Orthorhombic Co4Fe4CO from first principles

Co4Fe4CO was built from Mn4Fe4CO (Pmmm; itself made from Mn4N by substitution) by replacing Mn by Co.

VASP relaxed the cell in PBEsol, with PBE PAW potentials (C, O, Fe, Co), a 520 eV cutoff, Gaussian smearing of 0.1 eV.

Computing times, on virtual CPUs of a shared server
Method | k-points | One run
PBEsol (VASP) | 9×9×5 | 3.4 min on 16 CPUs
One run is the wall time to compute the 10-atom cell from scratch, at fixed geometry with those k-points, plus any analysis of its bands, orbitals and charges, which differs between methods.

The density of states is a broadened average over interpolated bands, and can be 20% or more from the value at the Fermi level itself. The formation energy's elemental references include diamond-cubic C. The spins were started parallel, and another order may lie lower.

The crystal is orthorhombic (Pmmm). Its primitive cell in extended XYZ format, in Å:
10
Lattice="3.7206 0 0 0 3.7247 0 0 0 7.3944" pbc="T T T"
C 1.86 1.862 0
O 1.86 1.862 3.697
Co 0 1.862 0
Co 1.86 1.862 5.577
Co 1.86 0 3.697
Co 1.86 1.862 1.818
Fe 0 0 5.573
Fe 1.86 0 0
Fe 0 0 1.822
Fe 0 1.862 3.697

Method | Formation energy (eV/atom) | Spin moment per atom (μB) | Volume per atom (Å³) | Density of states at E_F (states/eV per atom)
PBEsol | −0.042 | 1.51 | 10.25 | 0.72

It has no band gap in PBEsol, and the states at the Fermi level are mainly Co d and Fe d. The machine-learned potential MACE-MPA-0 has no result, as its cell changes shape by over a third as it relaxes.